Relaxed structures: Sr2CrO4

Films of Sr2CrO4 with (001) faces were cut to different thicknesses. Each has the bulk's composition, and bare surfaces. The in-plane lattice was held at the bulk's, and all atoms relaxed.

Sr2CrO4 (I4/mmm), spin-polarized, relaxed in LDA (SIESTA):
{"group": "I4/mmm", "cell": {"a": 3.717, "c": 12.412}, "sites": [["Cr", "2a", 0, 0, 0], ["O", "4c", 0, 0.5, 0], ["O", "4e", 0, 0, 0.1569], ["Sr", "4e", 0, 0, 0.3543]]}

The (001) surface of Sr2CrO4 (I4/mmm), 6.3 Å film, spin-polarized, relaxed in r2SCAN (VASP):
7
Lattice="3.7854 0 0 0 3.7854 0 0 0 16.9381" pbc="T T F"
O 1.893 1.893 6.509
Sr 0 0 6.657
O 1.893 0 8.469
O 0 1.893 8.469
Cr 1.893 1.893 8.469
Sr 0 0 10.281
O 1.893 1.893 10.429

The (001) surface of Sr2CrO4 (I4/mmm), 6.3 Å film, spin-polarized, relaxed in LDA (SIESTA):
7
Lattice="3.7172 0 0 0 3.7172 0 0 0 16.9381" pbc="T T F"
O 1.859 1.859 6.532
Sr 0 0 6.676
O 1.859 0 8.469
O 0 1.859 8.469
Cr 1.859 1.859 8.469
Sr 0 0 10.262
O 1.859 1.859 10.406

The (001) surface of Sr2CrO4 (I4/mmm), 12.6 Å film, spin-polarized, relaxed in r2SCAN (VASP):
14
Lattice="3.7854 0 0 0 3.7854 0 0 0 23.2132" pbc="T T F"
O 1.893 1.893 6.473
Sr 0 0 6.625
O 1.893 0 8.428
O 0 1.893 8.428
Cr 1.893 1.893 8.425
Sr 0 0 10.287
O 1.893 1.893 10.422
O 0 0 12.791
Sr 1.893 1.893 12.926
Cr 0 0 14.789
O 1.893 0 14.785
O 0 1.893 14.785
Sr 1.893 1.893 16.588
O 0 0 16.74

The (001) surface of Sr2CrO4 (I4/mmm), 12.6 Å film, spin-polarized, relaxed in PBEsol (Quantum ESPRESSO):
14
Lattice="3.755 0 0 0 3.755 0 0 0 23.2132" pbc="T T F"
O 1.878 1.878 6.52
Sr 0 0 6.679
O 1.878 0 8.462
O 0 1.878 8.462
Cr 1.878 1.878 8.456
Sr 0 0 10.304
O 1.878 1.878 10.442
O 0 0 12.771
Sr 1.878 1.878 12.909
Cr 0 0 14.757
O 1.878 0 14.751
O 0 1.878 14.751
Sr 1.878 1.878 16.534
O 0 0 16.693

The (001) surface of Sr2CrO4 (I4/mmm), 12.6 Å film, spin-polarized, relaxed in LDA (SIESTA):
14
Lattice="3.7172 0 0 0 3.7172 0 0 0 23.2132" pbc="T T F"
O 1.859 1.859 6.562
Sr 0 0 6.715
O 1.859 0 8.49
O 0 1.859 8.49
Cr 1.859 1.859 8.484
Sr 0 0 10.318
O 1.859 1.859 10.449
O 0 0 12.764
Sr 1.859 1.859 12.895
Cr 0 0 14.73
O 1.859 0 14.723
O 0 1.859 14.723
Sr 1.859 1.859 16.498
O 0 0 16.652

The (001) surface of Sr2CrO4 (I4/mmm), 18.8 Å film, spin-polarized, relaxed in r2SCAN (VASP):
21
Lattice="3.7854 0 0 0 3.7854 0 0 0 29.4883" pbc="T T F"
O 1.893 1.893 6.431
Sr 0 0 6.581
O 1.893 0 8.388
O 0 1.893 8.388
Cr 1.893 1.893 8.384
Sr 0 0 10.248
O 1.893 1.893 10.385
O 0 0 12.757
Sr 1.893 1.893 12.894
Cr 0 0 14.744
O 1.893 0 14.744
O 0 1.893 14.744
Sr 1.893 1.893 16.594
O 0 0 16.731
O 1.893 1.893 19.103
Sr 0 0 19.24
O 1.893 0 21.1
O 0 1.893 21.1
Cr 1.893 1.893 21.104
Sr 0 0 22.907
O 1.893 1.893 23.057

The (001) surface of Sr2CrO4 (I4/mmm), 18.8 Å film, spin-polarized, relaxed in LDA (SIESTA):
21
Lattice="3.7172 0 0 0 3.7172 0 0 0 29.4883" pbc="T T F"
O 1.859 1.859 6.595
Sr 0 0 6.749
O 1.859 0 8.524
O 0 1.859 8.524
Cr 1.859 1.859 8.517
Sr 0 0 10.35
O 1.859 1.859 10.484
O 0 0 12.797
Sr 1.859 1.859 12.933
Cr 0 0 14.744
O 1.859 0 14.744
O 0 1.859 14.744
Sr 1.859 1.859 16.556
O 0 0 16.692
O 1.859 1.859 19.005
Sr 0 0 19.139
O 1.859 0 20.965
O 0 1.859 20.965
Cr 1.859 1.859 20.971
Sr 0 0 22.74
O 1.859 1.859 22.893
